Trigonal Ag2Co3F8 from first principles

Ag2Co3F8 was built from Li2Mn3F8 (R-3m) by replacing Mn by Co, then replacing Li by Ag.

VASP relaxed the cell in rev-vdW-DF2, with PBE PAW potentials (F, Co, Ag), a 520 eV cutoff, Gaussian smearing of 0.1 eV. That geometry also served for PBEsol (GPAW).

Computing times, on virtual CPUs of a shared server
Method | k-points | One run
rev-vdW-DF2 (VASP) | 6×6×6 | not given
PBEsol (GPAW) | 6×6×6 | 4.4 min on 8 CPUs
One run is the wall time to compute the 13-atom cell from scratch, at fixed geometry with those k-points, plus any analysis of its bands, orbitals and charges, which differs between methods.

The spins were started parallel, and another order may lie lower.

data_Ag2Co3F8
_symmetry_space_group_name_H-M 'R-3m'
_symmetry_Int_Tables_number 166
_cell_length_a 6.226
_cell_length_b 6.226
_cell_length_c 16.444
_cell_angle_alpha 90
_cell_angle_beta 90
_cell_angle_gamma 120
loop_
_atom_site_label
_atom_site_fract_x
_atom_site_fract_y
_atom_site_fract_z
Ag1 0 0 0.1493
F1 0.3642 0.1821 0.0661
F2 0 0 0.3972
Co1 0 0.5 0

Co has 6 F at 2.03 to 2.08 Å; Ag has 6 F at 2.39 to 2.53 Å.

Method | Band gap (eV) | Formation energy (eV/atom) | Spin moment per atom (μB) | Volume per atom (Å³)
rev-vdW-DF2 | 0.35 | −1.497 | 0.69 | 14.16
PBEsol | 0.00 | n/a | 0.69 | n/a

In rev-vdW-DF2 the valence edge is mainly Co d; the conduction edge is mainly Co d.